Relaxed structures: Sr2AlSbO6

One point defect at a time was put into Sr2AlSbO6: Sr vacancy; Sb vacancy. The perfect cell has 40 atoms. Its lattice was held, and the atoms relaxed.

Sr2AlSbO6 (Fm-3m), relaxed in PBEsol (VASP):
{"group": "Fm-3m", "cell": {"a": 7.775}, "sites": [["Al", "4a", 0, 0, 0], ["O", "24e", 0, 0, 0.2457], ["Sb", "4b", 0, 0, 0.5], ["Sr", "8c", 0.25, 0.25, 0.25]]}

A neutral Sr vacancy in Sr2AlSbO6 (Fm-3m), 40-atom cell, relaxed in PBEsol (VASP):
{"group": "P-43m", "cell": {"a": 7.775}, "sites": [["Al", "4e", 0.2475, 0.2475, 0.2475], ["O", "12i", 0.0057, 0.2589, 0.2589], ["O", "12i", 0.2515, 0.2515, 0.4968], ["Sb", "4e", 0.2463, 0.2463, 0.7537], ["Sr", "1b", 0.5, 0.5, 0.5], ["Sr", "3c", 0, 0.5, 0.5], ["Sr", "3d", 0, 0, 0.5]]}

A neutral Sb vacancy in Sr2AlSbO6 (Fm-3m), 40-atom cell, spin-polarized, relaxed in PBEsol (VASP):
39
Lattice="-7.7749 0 0 0 0 7.7749 0 7.7749 0" pbc="T T T"
Sb -3.895 0.002 0.006
Al -0.008 0.002 0.006
O -3.739 1.973 0.026
Al -3.895 3.89 0.006
Sb -0.008 3.89 0.006
O -1.979 4.043 0.023
O -5.866 0.192 0.135
O -7.605 5.859 0.174
O -3.902 3.904 1.822
O -0.151 0.162 1.922
O -7.766 3.75 1.978
Sr -2.046 5.74 2.042
O -3.78 7.756 1.979
Sr -5.716 2.046 2.068
Sr -2.051 2.063 2.07
Sr -5.721 5.707 2.055
O -0.031 5.806 3.756
O -5.811 7.754 3.775
Al -3.895 0.002 3.894
Sb -0.008 0.002 3.894
O -3.911 1.819 3.884
O -5.967 3.901 3.907
O -1.824 3.878 3.881
Al -0.008 3.89 3.894
O -3.879 5.961 3.904
O -1.979 0.025 4.012
O -7.759 1.973 4.032
Sr -5.744 2.039 5.746
Sr -2.069 2.072 5.733
Sr -5.74 5.717 5.717
Sr -2.075 5.733 5.719
O -4.01 0.023 5.809
O -0.024 4.029 5.809
O -7.64 7.617 5.865
O -3.888 3.875 5.965
O -0.185 1.92 7.614
O -1.925 7.588 7.652
O -5.811 3.736 7.764
O -4.052 5.806 7.762
